Computed properties of Sr4CuAuSb2 (P4/mmm)

This crystal was built from Sr2AuBi (Fm-3m) by making a 1 + 1 superlattice of Au and Cu (001) planes, then replacing Bi by Sb.

r2SCAN: meta-GGA DFT (VASP), gave the structure
PBEsol: plane-wave DFT (GPAW), relaxed for itself
MACE-MPA-0: machine-learned potential, relaxed for itself
mBJ: DFT with a model potential (VASP), at the r2SCAN geometry

Computing times, on virtual CPUs of a shared AMD EPYC server
Method | k-points | One run
r2SCAN (VASP) | 4×4×3 | not given
r2SCAN (GPAW) | 4×4×3 | 6.6 min on 8 CPUs
PBEsol (GPAW) | 4×4×3 | 2 min on 2 CPUs
mBJ (VASP) | 4×4×3 | not given
MN15 (VASP) | 3×3×2 | not given
HSE06 (VASP) | 3×3×2 | not given
MACE-MPA-0 | n/a | under 1 s on 1 CPU
One run is the wall time to compute the 8-atom cell from scratch, at fixed geometry with those k-points, plus any analysis of its bands, orbitals and charges, which differs between methods. Semilocal runs correct the energies, forces and stresses of MN15 (VASP) and HSE06 (VASP) for a coarse k-mesh, and a single run's time leaves them out.

Spin-orbit coupling is left out of the properties listed below, though the crystal holds Sb.

{"space_group": "P4/mmm (No. 123)", "abc_angstrom": [5.572, 5.572, 7.849], "angles": [90, 90, 90], "sites": [["Sr", "4i", 0, 0.5, 0.2504], ["Cu", "1a", 0, 0, 0], ["Au", "1d", 0.5, 0.5, 0.5], ["Sb", "1c", 0.5, 0.5, 0], ["Sb", "1b", 0, 0, 0.5]]}

Property | r2SCAN | PBEsol | MACE-MPA-0 | mBJ
Band gap (eV) | 0.39 | 0.16 | n/a | 0.28
Formation energy (eV/atom) | −0.854 | −0.727 | −0.736 | n/a
Volume per atom (Å³) | 30.46 | 29.12 | 30.88 | n/a
Bulk modulus (GPa) | 39 | 41 | 31 | n/a
Harmonic-mean electron mass (m_e) | 0.172 | n/a | n/a | n/a
Harmonic-mean hole mass (m_e) | 0.10 | n/a | n/a | n/a
Shear modulus (GPa) | 24 | 25 | 18 | n/a
Debye temperature from elasticity (K) | 213 | 217 | 186 | n/a
Highest TO phonon at Γ (cm⁻¹) | n/a | 147 | 126 | n/a

In r2SCAN the gap is indirect; the valence edge is mainly Sb p and Cu s.

At 0 K, PBEsol finds no imaginary vibration at the zone centre.